Relaxed structures: Ni2Ga2Al

The outermost plane of Al on both faces of a (11-20) film of Ni2Ga2Al was replaced by Si, In or Sn. The film has 20 atoms in its cell. They relaxed, at the in-plane lattice that an earlier step gave it.

A (11-20) film of Ni2Ga2Al, about 8 Å thick (on the ordered crystal's own axes), relaxed in PBEsol:
20
Lattice="4.8281 0 0 0 6.9436 0 0 0 19.0121" pbc="T T F"
Al 0 3.472 6.439
Ga 1.728 1.124 6.455
Ga 3.1 5.82 6.455
Ni 4.162 1.15 6.567
Ni 0.666 5.793 6.567
Al 0 0 8.513
Ni 0.69 2.333 8.527
Ga 3.096 2.309 8.468
Ga 1.732 4.635 8.468
Ni 4.138 4.61 8.527
Ni 4.138 1.139 10.485
Ga 1.732 1.163 10.544
Al 0 3.472 10.499
Ni 0.69 5.805 10.485
Ga 3.096 5.781 10.544
Ni 0.666 2.321 12.446
Ni 4.162 4.622 12.446
Al 0 0 12.573
Ga 3.1 2.348 12.557
Ga 1.728 4.595 12.557

A (11-20) film of Ni2Ga2Al, about 8 Å thick (on the ordered crystal's own axes), with Si for the outermost Al, relaxed in PBEsol:
20
Lattice="4.8281 0 0 0 6.9436 0 0 0 19.1337" pbc="T T F"
Ga 1.732 1.108 6.529
Ga 3.096 5.836 6.529
Ni 4.174 1.237 6.605
Ni 0.654 5.707 6.605
Si 0 3.472 6.651
Al 0 0 8.534
Ni 0.685 2.348 8.596
Ga 3.087 2.314 8.55
Ga 1.741 4.63 8.55
Ni 4.143 4.596 8.596
Ni 4.143 1.124 10.537
Ni 0.685 5.82 10.537
Ga 1.741 1.158 10.583
Al 0 3.472 10.599
Ga 3.087 5.785 10.583
Si 0 0 12.483
Ni 0.654 2.235 12.529
Ni 4.174 4.709 12.529
Ga 3.096 2.364 12.605
Ga 1.732 4.58 12.605

A (11-20) film of Ni2Ga2Al, about 8 Å thick (on the ordered crystal's own axes), with In for the outermost Al, relaxed in PBEsol:
20
Lattice="4.8281 0 0 0 6.9436 0 0 0 19.1337" pbc="T T F"
In 0 3.472 6.116
Ga 1.734 1.108 6.549
Ga 3.094 5.835 6.549
Ni 4.146 1.094 6.646
Ni 0.682 5.85 6.646
Ga 3.104 2.31 8.542
Ga 1.724 4.634 8.542
Al 0 0 8.609
Ni 0.694 2.339 8.561
Ni 4.134 4.605 8.561
Al 0 3.472 10.525
Ni 4.134 1.133 10.573
Ga 1.724 1.162 10.591
Ni 0.694 5.811 10.573
Ga 3.104 5.782 10.591
Ni 0.682 2.378 12.488
Ni 4.146 4.566 12.488
Ga 3.094 2.364 12.584
Ga 1.734 4.58 12.584
In 0 0 13.018

A (11-20) film of Ni2Ga2Al, about 8 Å thick (on the ordered crystal's own axes), with Sn for the outermost Al, relaxed in PBEsol:
20
Lattice="4.8281 0 0 0 6.9436 0 0 0 19.1337" pbc="T T F"
Sn 0 3.472 6.147
Ga 1.736 1.098 6.569
Ni 4.142 1.104 6.629
Ni 0.686 5.839 6.629
Ga 3.092 5.845 6.569
Ni 0.689 2.345 8.549
Ni 4.139 4.599 8.549
Al 0 0 8.602
Ga 3.104 2.314 8.554
Ga 1.724 4.63 8.554
Al 0 3.472 10.531
Ni 4.139 1.127 10.585
Ga 1.724 1.158 10.58
Ni 0.689 5.816 10.585
Ga 3.104 5.786 10.58
Ni 0.686 2.368 12.505
Ni 4.142 4.576 12.505
Ga 3.092 2.373 12.565
Ga 1.736 4.57 12.565
Sn 0 0 12.987
